Relaxed structures from a DFT study of Ga on Y's site in Y3Al5O12 (Ia-3d)

They can include metastable forms and reference structures, such as a clean host or a free molecule. Learned potentials proposed many of the starting structures, and made any amorphous part.

A periodic cell (Al20GaO48Y11), relaxed in DD-RSH-CAM:
80
Lattice="6.0052 6.0052 -6.0052 6.0052 6.0052 6.0052 6.0052 -6.0052 -6.0052" pbc="T T T"
O 11.806 0.653 -10.201
Al 10.614 0.035 -9.059
O 13.193 2.414 -8.557
O 9.419 1.201 -8.456
Al 11.955 3.051 -7.473
O 8.444 3.324 -7.244
O 7.796 -0.37 -6.607
O 6.597 -4.186 -6.41
O 11.4 1.814 -6.353
O 12.584 4.234 -6.349
Al 9.02 4.492 -6.052
Al 9.003 -1.516 -6.021
Al 12.009 0.022 -5.994
Y 9 1.494 -6.006
Y 15.039 4.527 -5.985
Al 6.057 5.998 -5.997
O 6.569 1.778 -5.696
O 7.808 5.635 -5.647
O 10.238 -0.381 -5.477
O 13.799 6.364 -5.397
O 8.413 -2.656 -4.794
O 14.439 2.671 -4.79
O 9.593 3.378 -4.811
Y 6.011 -3.018 -4.526
Al 5.995 2.971 -4.528
Y 11.985 3.037 -4.496
O 6.371 -0.581 -4.224
O 12.376 0.594 -4.231
O 11.576 5.434 -4.2
O 8.686 1.171 -3.631
O 15.447 4.822 -3.591
O 9.133 7.143 -3.454
O 4.774 2.394 -3.386
O 7.208 3.377 -3.385
O 13.222 8.42 -3.387
Al 9.009 -2.976 -2.994
Y 4.5 0.001 -3.017
Al 7.513 0.009 -3.022
Y 10.507 0.005 -3.012
Al 3.021 3.018 -3.008
Al 8.961 3.024 -3.022
Al 10.401 5.965 -2.979
Y 13.511 6.013 -3.009
O 4.802 -2.395 -2.659
O 10.788 2.449 -2.651
O 13.224 3.624 -2.659
Ga 7.49 6.48 -2.561
O 8.643 -1.212 -2.421
O 2.624 1.214 -2.421
O 9.236 4.805 -2.36
O 5.869 5.563 -1.872
O 6.382 0.594 -1.804
O 11.599 6.574 -1.816
Y 6.059 2.974 -1.549
Al 12.008 3.026 -1.522
Y 12.017 9.022 -1.521
O 8.416 2.607 -1.197
O 3.604 3.377 -1.23
O 9.618 8.676 -1.204
O 4.234 -0.369 -0.623
O 10.236 0.366 -0.554
O 7.823 6.47 -0.619
O 11.41 4.217 -0.371
Al 5.986 0.009 0.001
Y 2.949 1.468 -0.043
Al 9.012 1.494 0.013
Y 9.003 4.497 -0.04
Al 11.999 6.003 -0.023
Al 9.059 7.553 0.028
O 6.602 4.227 0.331
O 5.402 1.787 0.359
O 11.429 10.217 0.363
O 10.209 6.363 0.59
O 9.611 2.646 1.2
Al 6.01 3.001 1.472
O 8.64 4.797 2.406
O 4.775 3.543 2.607
Al 9.018 2.996 2.985
Al 7.502 6 2.996
O 6.326 5.393 4.158

A periodic cell (Al20GaO48Y11, charge -1, atomic moments summing to 0.8 μB), relaxed in r2SCAN:
80
Lattice="6.0052 6.0052 -6.0052 6.0052 6.0052 6.0052 6.0052 -6.0052 -6.0052" pbc="T T T"
O 11.651 0.576 -10.239
Al 10.559 -0.013 -8.987
O 13.23 2.563 -8.629
O 9.392 1.203 -8.408
Al 12.007 3.013 -7.496
O 8.402 3.346 -7.223
O 7.799 -0.376 -6.617
O 6.621 -4.235 -6.375
O 11.4 1.788 -6.374
O 12.599 4.219 -6.341
Al 9.016 -1.508 -6.01
Al 6.004 -0.02 -6
Y 9.02 1.485 -6.013
Al 9.021 4.476 -6.019
Y 15.007 4.502 -6.005
Al 12.004 6.002 -5.994
O 6.612 1.771 -5.645
O 10.224 -0.373 -5.4
O 7.782 5.579 -5.421
O 13.799 6.369 -5.394
O 8.405 -2.621 -4.797
O 14.425 2.653 -4.775
O 9.624 3.353 -4.797
Y 6.03 -3.049 -4.464
Al 5.992 2.975 -4.516
Y 12.015 2.987 -4.493
O 6.384 -0.608 -4.21
O 12.347 0.614 -4.186
O 11.627 5.405 -4.205
O 9.403 7.247 -3.662
O 8.641 1.206 -3.607
O 15.395 4.787 -3.586
O 4.797 2.388 -3.363
O 7.229 3.575 -3.411
O 13.219 8.38 -3.365
Ga 7.503 5.723 -3.263
Y 4.5 -0.016 -3.001
Al 7.515 -0.016 -2.992
Y 10.51 -0.013 -3.001
Al 3.009 2.998 -2.991
Al 9.016 2.989 -3.001
Al 10.459 6.013 -3.002
Y 13.51 5.992 -3.001
Al 8.986 8.976 -2.994
Al 15.013 8.997 -3.008
O 4.768 -2.399 -2.618
O 10.795 2.393 -2.618
O 13.225 3.599 -2.623
O 8.672 -1.198 -2.374
O 2.633 1.205 -2.406
O 9.363 4.763 -2.412
O 6.374 0.581 -1.784
O 5.621 5.333 -1.755
O 11.625 6.589 -1.784
Y 6.011 3.03 -1.492
Al 12.012 2.996 -1.486
Y 11.999 8.985 -1.505
O 8.393 2.618 -1.218
O 3.598 3.345 -1.206
O 9.62 8.626 -1.199
O 4.212 -0.378 -0.6
O 10.223 0.369 -0.598
O 11.415 4.203 -0.351
O 7.789 6.369 -0.427
Y 2.997 1.488 0.046
Al 9.006 1.5 0.007
Y 8.983 4.53 -0.029
Al 6.029 6 -0.017
Al 9.011 7.503 0.025
Al 12.003 11.998 0
O 5.411 1.782 0.356
O 6.609 4.198 0.394
O 11.393 10.201 0.365
O 10.246 6.377 0.621
O 9.602 2.635 1.216
Al 5.997 2.983 1.508
O 8.627 4.781 2.408
O 4.791 3.599 2.643
Al 7.499 6.001 3.002
O 6.372 5.385 4.223
